Relaxed structures: TiMo2S6

In TiMo2S6, one Mo atom in 6 (site 2 of 2) was replaced by V, Sb or Bi. All runs used one cell of 27 atoms, in which the atoms and the lattice relaxed.

TiMo2S6 (Cm), relaxed in rVV10:
{"group": "Cm", "cell": {"a": 12.253, "b": 3.259, "c": 9.675, "beta": 119.5}, "sites": [["Mo", "2a", 0.3374, 0, 0.6739], ["Mo", "2a", 0.4946, 0.5, 0.9889], ["S", "2a", 0.0041, 0, 0.7454], ["S", "2a", 0.1119, 0, 0.4775], ["S", "2a", 0.1658, 0.5, 0.0794], ["S", "2a", 0.2716, 0.5, 0.8053], ["S", "2a", 0.3371, 0, 0.4189], ["S", "2a", 0.443, 0, 0.1375], ["Ti", "2a", 0.1705, 0.5, 0.3393]]}

TiMo2S6 (Cm), relaxed in HSE06+D3(BJ):
{"group": "Cm", "cell": {"a": 11.815, "b": 3.159, "c": 9.339, "beta": 119.34}, "sites": [["Mo", "2a", 0.3383, 0, 0.6758], ["Mo", "2a", 0.492, 0.5, 0.984], ["S", "2a", 0.0071, 0, 0.7434], ["S", "2a", 0.1095, 0, 0.479], ["S", "2a", 0.1668, 0.5, 0.0786], ["S", "2a", 0.2674, 0.5, 0.8053], ["S", "2a", 0.3405, 0, 0.4186], ["S", "2a", 0.4418, 0, 0.138], ["Ti", "2a", 0.1727, 0.5, 0.3434]]}

V substituting for Mo (site 2 of 2) in TiMo2S6 (Cm), 1 in 6, spin-polarized, relaxed in r2SCAN+D3(BJ):
27
Lattice="-6.0868 -4.8203 -0.0953 -6.0868 4.8203 -0.0953 4.8876 0 -8.2384" pbc="T T T"
S 0.423 -3.213 -7.654
S 0.422 0 -7.653
S 0.423 3.213 -7.654
S -2.559 -3.215 -7.22
S -2.56 0 -7.219
S -2.559 3.215 -7.22
Ti -6.871 -1.615 -5.624
Ti -6.871 1.615 -5.624
Ti -0.78 0 -5.496
S -5.235 -3.21 -4.901
S -5.269 0 -4.881
S -5.235 3.21 -4.901
S -8.21 0 -4.457
S -2.16 -1.61 -4.372
S -2.16 1.61 -4.372
Mo -6.472 -3.253 -2.808
V -6.472 0 -2.814
Mo -6.472 3.253 -2.808
S -10.874 0 -2.273
S -4.848 -1.596 -2.202
S -4.848 1.596 -2.202
S -7.867 -1.596 -1.773
S -7.867 1.596 -1.773
S -1.83 0 -1.634
Mo -6.098 -1.594 -0.172
Mo -6.098 1.594 -0.172
Mo -0.012 0 -0.093

V substituting for Mo (site 2 of 2) in TiMo2S6 (Cm), 1 in 6, spin-polarized, relaxed in rVV10:
27
Lattice="-6.1045 -4.8866 -0.108 -6.1045 4.8866 -0.108 4.8862 0 -8.3452" pbc="T T T"
S 0.432 -3.255 -7.761
S 0.429 0 -7.758
S 0.432 3.255 -7.761
S -2.6 -3.257 -7.318
S -2.601 0 -7.317
S -2.6 3.257 -7.318
Ti -6.903 -1.64 -5.728
Ti -6.903 1.64 -5.728
Ti -0.796 0 -5.589
S -5.248 -3.255 -4.989
S -5.286 0 -4.96
S -5.248 3.255 -4.989
S -8.251 0 -4.531
S -2.189 -1.632 -4.441
S -2.189 1.632 -4.441
V -6.495 0 -2.868
Mo -0.392 -1.588 -2.762
Mo -0.392 1.588 -2.762
S -10.897 0 -2.325
S -4.855 -1.614 -2.243
S -4.855 1.614 -2.243
S -7.903 -1.614 -1.809
S -7.903 1.614 -1.809
S -1.849 0 -1.654
Mo -6.114 -1.617 -0.172
Mo -6.114 1.617 -0.172
Mo -0.008 0 -0.076

V substituting for Mo (site 2 of 2) in TiMo2S6 (Cm), 1 in 6, spin-polarized, relaxed in HSE06+D3(BJ):
27
Lattice="-5.8857 -4.7408 -0.106 -5.8857 4.7408 -0.106 4.7092 0 -8.0831" pbc="T T T"
S -5.453 -1.576 -7.626
S -5.453 1.576 -7.626
S 0.432 0 -7.522
S -2.529 -3.167 -7.089
S -2.53 0 -7.09
S -2.529 3.167 -7.089
Ti -6.65 -1.591 -5.52
Ti -6.65 1.591 -5.52
Ti -0.76 0 -5.384
S -5.019 -3.159 -4.833
S -5.057 0 -4.818
S -5.019 3.159 -4.833
S -7.995 0 -4.395
S -2.147 -1.582 -4.293
S -2.147 1.582 -4.293
Mo -6.263 -3.201 -2.768
V -6.264 0 -2.779
Mo -6.263 3.201 -2.768
S -10.465 0 -2.267
S -4.643 -1.572 -2.181
S -4.643 1.572 -2.181
S -7.663 -1.572 -1.755
S -7.663 1.572 -1.755
S -1.831 0 -1.608
Mo -5.9 -1.565 -0.191
Mo -5.9 1.565 -0.191
Mo -0.015 0 -0.113

Sb substituting for Mo (site 2 of 2) in TiMo2S6 (Cm), 1 in 6, relaxed in r2SCAN+D3(BJ):
27
Lattice="-6.1054 -4.8838 -0.1034 -6.1054 4.8838 -0.1034 4.8941 0 -8.3774" pbc="T T T"
Mo -1.199 -1.671 -8.436
Mo -1.199 1.671 -8.436
S -5.659 -1.603 -7.887
S -5.659 1.603 -7.887
S 0.411 0 -7.771
S -2.605 -3.283 -7.352
S -2.605 3.283 -7.352
S -2.551 0 -7.346
Ti -0.82 -3.208 -5.748
Ti -0.82 3.208 -5.748
Ti -0.787 0 -5.607
S -5.269 0 -5.211
S -5.284 -3.244 -4.97
S -5.284 3.244 -4.97
S -8.348 0 -4.768
S -2.143 -1.635 -4.433
S -2.143 1.635 -4.433
Sb -6.531 0 -3.039
Mo -0.384 -1.502 -2.757
Mo -0.384 1.502 -2.757
S -10.889 0 -2.291
S -4.85 -1.737 -2.136
S -4.85 1.737 -2.136
S -7.873 -1.746 -1.703
S -7.873 1.746 -1.703
S -1.834 0 -1.632
Mo -0.002 0 -0.063

Sb substituting for Mo (site 2 of 2) in TiMo2S6 (Cm), 1 in 6, relaxed in rVV10:
27
Lattice="-6.123 -4.9747 -0.1166 -6.123 4.9747 -0.1166 4.8922 0 -8.5006" pbc="T T T"
Mo -1.216 -1.717 -8.575
Mo -1.216 1.717 -8.575
S -5.676 -1.627 -8.021
S -5.676 1.627 -8.021
S 0.409 0 -7.899
S -2.639 -3.351 -7.469
S -2.58 0 -7.471
S -2.639 3.351 -7.469
Ti -0.833 -3.272 -5.839
Ti -0.833 3.272 -5.839
Ti -0.794 0 -5.693
S -5.282 0 -5.333
S -5.297 -3.304 -5.064
S -5.297 3.304 -5.064
S -8.408 0 -4.884
S -2.172 -1.664 -4.506
S -2.172 1.664 -4.506
Sb -6.566 0 -3.104
Mo -0.388 -1.53 -2.796
Mo -0.388 1.53 -2.796
S -10.903 0 -2.353
S -4.845 -1.799 -2.167
S -4.845 1.799 -2.167
S -7.92 -1.813 -1.723
S -1.86 0 -1.661
S -7.92 1.813 -1.723
Mo -0.001 0 -0.069

Sb substituting for Mo (site 2 of 2) in TiMo2S6 (Cm), 1 in 6, relaxed in HSE06+D3(BJ):
27
Lattice="-5.894 -4.7945 -0.1117 -5.894 4.7945 -0.1117 4.7106 0 -8.2256" pbc="T T T"
Mo -1.172 -1.635 -8.284
Mo -1.172 1.635 -8.284
S -5.422 -1.574 -7.769
S -5.422 1.574 -7.769
S 0.432 0 -7.636
S -2.582 -3.225 -7.227
S -2.522 0 -7.212
S -2.582 3.225 -7.227
Ti -0.801 -3.143 -5.662
Ti -0.801 3.143 -5.662
Ti -0.767 0 -5.512
S -5.059 0 -5.129
S -5.064 -3.184 -4.899
S -5.064 3.184 -4.899
S -8.105 0 -4.694
S -2.121 -1.604 -4.354
S -2.121 1.604 -4.354
Sb -6.313 0 -2.989
Mo -0.372 -1.464 -2.708
Mo -0.372 1.464 -2.708
S -10.449 0 -2.276
S -4.644 -1.694 -2.115
S -4.644 1.694 -2.115
S -7.648 -1.709 -1.686
S -7.648 1.709 -1.686
S -1.833 0 -1.601
Mo -0.001 0 -0.068

Bi substituting for Mo (site 2 of 2) in TiMo2S6 (Cm), 1 in 6, relaxed in r2SCAN+D3(BJ):
27
Lattice="-6.0881 -4.9457 -0.1161 -6.0881 4.9457 -0.1161 4.8641 0 -8.4341" pbc="T T T"
Mo -1.207 -1.729 -8.525
Mo -1.207 1.729 -8.525
S -5.667 -1.608 -7.96
S -5.667 1.608 -7.96
S 0.383 0 -7.855
S -2.598 -3.341 -7.421
S -2.54 0 -7.441
S -2.598 3.341 -7.421
Ti -0.828 -3.272 -5.785
Ti -0.828 3.272 -5.785
Ti -0.789 0 -5.646
S -5.249 0 -5.35
S -5.285 -3.285 -5.017
S -5.285 3.285 -5.017
S -8.386 0 -4.914
S -2.141 -1.652 -4.465
S -2.141 1.652 -4.465
Bi -6.54 0 -3.046
Mo -0.383 -1.52 -2.759
Mo -0.383 1.52 -2.759
S -10.857 0 -2.338
S -4.802 -1.856 -2.124
S -4.802 1.856 -2.124
S -7.884 -1.88 -1.669
S -1.83 0 -1.654
S -7.884 1.88 -1.669
Mo -0.001 0 -0.082

Bi substituting for Mo (site 2 of 2) in TiMo2S6 (Cm), 1 in 6, relaxed in rVV10:
27
Lattice="-6.1058 -5.0244 -0.1298 -6.1058 5.0244 -0.1298 4.8613 0 -8.5489" pbc="T T T"
Mo -1.221 -1.757 -8.655
Mo -1.221 1.757 -8.655
S -5.681 -1.638 -8.088
S -5.681 1.638 -8.088
S 0.389 0 -7.967
S -2.63 -3.392 -7.531
S -2.572 0 -7.547
S -2.63 3.392 -7.531
Ti -0.836 -3.329 -5.87
Ti -0.836 3.329 -5.87
Ti -0.796 0 -5.731
S -5.265 0 -5.446
S -5.296 -3.338 -5.111
S -5.296 3.338 -5.111
S -8.447 0 -5.019
S -2.17 -1.678 -4.536
S -2.17 1.678 -4.536
Bi -6.598 0 -3.092
Mo -0.388 -1.545 -2.804
Mo -0.388 1.545 -2.804
S -10.873 0 -2.4
S -4.805 -1.89 -2.17
S -4.805 1.89 -2.17
S -7.937 -1.931 -1.695
S -1.851 0 -1.679
S -7.937 1.931 -1.695
Mo 0.005 0 -0.081

Bi substituting for Mo (site 2 of 2) in TiMo2S6 (Cm), 1 in 6, relaxed in HSE06+D3(BJ):
27
Lattice="-5.8696 -4.8519 -0.1192 -5.8696 4.8519 -0.1192 4.6823 0 -8.2821" pbc="T T T"
Mo -1.171 -1.702 -8.364
Mo -1.171 1.702 -8.364
S -5.414 -1.569 -7.829
S -5.414 1.569 -7.829
S 0.404 0 -7.718
S -2.572 -3.288 -7.292
S -2.502 0 -7.315
S -2.572 3.288 -7.292
Ti -0.807 -3.204 -5.703
Ti -0.807 3.204 -5.703
Ti -0.768 0 -5.542
S -5.017 0 -5.263
S -5.055 -3.221 -4.934
S -5.055 3.221 -4.934
S -8.132 0 -4.833
S -2.115 -1.623 -4.381
S -2.115 1.623 -4.381
Bi -6.302 0 -3.008
Mo -0.367 -1.471 -2.702
Mo -0.367 1.471 -2.702
S -10.385 0 -2.314
S -4.583 -1.811 -2.086
S -4.583 1.811 -2.086
S -7.647 -1.835 -1.645
S -1.844 0 -1.625
S -7.647 1.835 -1.645
Mo -0.002 0 -0.097
